Monoclinic In3Ga2As2Sb3 from first principles

In3Ga2As2Sb3 was built from In3Ga2P2Sb3 (C2; itself made from InSb by substitution) by replacing P by As.

r2SCAN: meta-GGA DFT (VASP), gave the structure
G0W0@HSE06: many-body GW (VASP), at the r2SCAN geometry
PBEsol: plane-wave DFT (VASP), relaxed for itself

Computing times, on virtual CPUs of a shared Intel Xeon server
Method | k-points | One run
r2SCAN (VASP) | 5×5×4 | 4.2 min on 4 CPUs
PBEsol (VASP) | 5×5×4 | 2.9 min on 2 CPUs
TPSS (VASP) | 5×5×4 | 5.3 min on 4 CPUs
TASK (VASP) | 5×5×4 | 23 min on 4 CPUs
HSE06 (VASP) | 3×3×2 | 3.9 min on 16 CPUs
G0W0@HSE06 (VASP) | 2×2×2 | 32 min on 16 CPUs
evGW0@r2SCAN (VASP) | 3×3×3 | 44 min on 16 CPUs
One run is the wall time to compute the 10-atom cell from scratch, at fixed geometry with those k-points, plus any analysis of its bands, orbitals and charges, which differs between methods.

The G0W0@HSE06 gap is rough, as its basis and k-mesh aren't fully converged. Spin-orbit coupling is left out of the properties listed below, though the crystal holds Sb.

The crystal is monoclinic (C2). Its primitive cell in extended XYZ format, in Å:
10
Lattice="6.9287 -3.108 -0.0232 6.9287 3.108 -0.0232 -6.9519 0 6.9515" pbc="T T T"
As 2.69 2.269 5.535
As 4.215 2.269 1.37
Ga 7.672 0.519 4.832
Ga -0.767 0.519 2.073
In -2.157 0.633 6.301
In 3.453 0.813 3.453
In 9.063 0.633 0.604
Sb 1.312 -0.937 2.842
Sb 6.929 -1.119 -0.023
Sb 5.593 -0.937 4.063

In has 2 As at 2.65 to 2.66 and 2 Sb at 2.82 to 2.83 Å; Ga has 1 As at 2.47 and 3 Sb at 2.65 to 2.66 Å.

At 0 K, the machine-learned potential PET-MAD-S 1.6 finds no imaginary vibration in a supercell of 40 atoms.

Method | Band gap (eV) | Formation energy (eV/atom) | Volume per atom (Å³)
r2SCAN | 0.14 | −0.295 | 29.84
G0W0@HSE06 | 0.59 | n/a | n/a
PBEsol | 0.00 | −0.141 | 29.52

The r2SCAN gap is so narrow that the bands may be crossed or inverted. The self-consistent evGW0@r2SCAN in the program VASP gives a band gap of 0.55 eV.